Relaxed structures: MgZnSe2

The Mg and Zn atoms of MgZnSe2 were arranged in different patterns on the sites that they share. All patterns used one cell of 16 atoms with 8 of these sites, and the atoms and the lattice relaxed.

MgZnSe2 (P3m1), P3m1 order with 38% unlike pairs, relaxed in LDA (VASP):
{"group": "P3m1", "cell": {"a": 4.039, "c": 26.627}, "sites": [["Mg", "1a", 0, 0, 0.2505], ["Mg", "1a", 0, 0, 0.5005], ["Mg", "1a", 0, 0, 0.7504], ["Mg", "1b", "1/3", "2/3", 0.1201], ["Se", "1a", 0, 0, 0.155], ["Se", "1a", 0, 0, 0.4044], ["Se", "1a", 0, 0, 0.6544], ["Se", "1a", 0, 0, 0.9041], ["Se", "1b", "1/3", "2/3", 0.024], ["Se", "1b", "1/3", "2/3", 0.2848], ["Se", "1b", "1/3", "2/3", 0.5348], ["Se", "1b", "1/3", "2/3", 0.7848], ["Zn", "1a", 0, 0, 0.9951], ["Zn", "1b", "1/3", "2/3", 0.3755], ["Zn", "1b", "1/3", "2/3", 0.6255], ["Zn", "1b", "1/3", "2/3", 0.8756]]}

MgZnSe2 (P3m1), P3m1 order with 50% unlike pairs, relaxed in LDA (VASP):
{"group": "P3m1", "cell": {"a": 4.041, "c": 6.654}, "sites": [["Mg", "1b", "1/3", "2/3", 0.0101], ["Se", "1a", 0, 0, 0.147], ["Se", "1b", "1/3", "2/3", 0.6256], ["Zn", "1a", 0, 0, 0.5102]]}

MgZnSe2 (P3m1), P3m1 order with 25% unlike pairs, relaxed in LDA (VASP):
{"group": "P3m1", "cell": {"a": 4.037, "c": 26.639}, "sites": [["Mg", "1a", 0, 0, 0.2457], ["Mg", "1a", 0, 0, 0.5064], ["Mg", "1a", 0, 0, 0.7564], ["Mg", "1b", "1/3", "2/3", 0.376], ["Se", "1a", 0, 0, 0.1497], ["Se", "1a", 0, 0, 0.411], ["Se", "1a", 0, 0, 0.6604], ["Se", "1a", 0, 0, 0.9101], ["Se", "1b", "1/3", "2/3", 0.0298], ["Se", "1b", "1/3", "2/3", 0.2806], ["Se", "1b", "1/3", "2/3", 0.5408], ["Se", "1b", "1/3", "2/3", 0.7908], ["Zn", "1a", 0, 0, 0.0012], ["Zn", "1b", "1/3", "2/3", 0.1208], ["Zn", "1b", "1/3", "2/3", 0.6314], ["Zn", "1b", "1/3", "2/3", 0.8816]]}

MgZnSe2 (P3m1), P3m1 order with 12% unlike pairs, relaxed in LDA (VASP):
{"group": "P3m1", "cell": {"a": 4.035, "c": 26.649}, "sites": [["Mg", "1a", 0, 0, 0.4943], ["Mg", "1a", 0, 0, 0.755], ["Mg", "1b", "1/3", "2/3", 0.6246], ["Mg", "1b", "1/3", "2/3", 0.8853], ["Se", "1a", 0, 0, 0.1588], ["Se", "1a", 0, 0, 0.3984], ["Se", "1a", 0, 0, 0.6597], ["Se", "1a", 0, 0, 0.9199], ["Se", "1b", "1/3", "2/3", 0.0392], ["Se", "1b", "1/3", "2/3", 0.2784], ["Se", "1b", "1/3", "2/3", 0.5293], ["Se", "1b", "1/3", "2/3", 0.79], ["Zn", "1a", 0, 0, 0.0105], ["Zn", "1a", 0, 0, 0.2498], ["Zn", "1b", "1/3", "2/3", 0.1302], ["Zn", "1b", "1/3", "2/3", 0.3694]]}
